Tetragonal Ag2CuSnS4 from first principles

This crystal was built from Ag2CuSiS4 (I-4) by replacing Si by Sn.

Method
The DFT code relaxed the cell in r2SCAN, with the DFT code's soft PAW datasets, plane waves to 500 eV, Gaussian smearing of 0.1 eV. A copy was also relaxed with the hybrid HSE06.

Computing times, on virtual CPUs of a shared AMD EPYC server
Method | k-points | One run
r2SCAN | 9×9×9 | 3 min on 1 CPU
r2SCAN+SOC | 9×9×9 | 2.2 min on 4 CPUs
HSE12s | 7×7×7 | 96 s on 8 CPUs
HSE06 | 7×7×7 | 74 s on 8 CPUs
One run is the wall time to compute the 8-atom cell from scratch, at fixed geometry with those k-points, plus any analysis of its bands, orbitals and charges, which differs between methods.

The formation energy's elemental references include the S8 molecule. The resistivity is only the part that phonons cause in a perfect, ordered crystal, by the Boltzmann equation with harmonic phonons and no thermal expansion. In tests, half of 74 compounds measured 1.1 to 2 times r2SCAN's value, or 1.2 to 2.1 times PBEsol's, in part from their defects. A quarter measured more, carbides often several times as much, and a few about a third less than was computed. The mean over directions is the inverse of the mean conductivity, and is near a polycrystal's value. HSE06 tends to make a metal's bands too wide and its moments too large, so a GGA is often nearer to measurement.

Structure
The crystal is tetragonal (I-4). Its primitive cell in JSON:
{"lattice_angstrom": [[-2.8537, 2.8537, 5.4468], [2.8537, -2.8537, 5.4468], [2.8537, 2.8537, -5.4468]], "species": ["Sn", "S", "S", "S", "S", "Cu", "Ag", "Ag"], "fractional": [[0.75, 0.25, 0.5], [0.3944, 0.8574, 0.0142], [0.1426, 0.1568, 0.5371], [0.8432, 0.3802, 0.9858], [0.6198, 0.6056, 0.4629], [0.5, 0.5, 0.0], [0.0, 0.0, 0.0], [0.25, 0.75, 0.5]]}

Stability
At 0 K, r2SCAN finds no imaginary vibration in a supercell of 64 atoms.

Properties
Property | r2SCAN | HSE06
Formation energy (eV/atom) | −0.327 | −0.262
Volume per atom (Å³) | 22.18 | 22.41
Resistivity from phonons at 300 K (mean over directions), in μΩ cm | 58 | n/a

It has no band gap in r2SCAN, and the states at the Fermi level are mainly S p and Cu d. It has none in HSE12s or HSE06 either.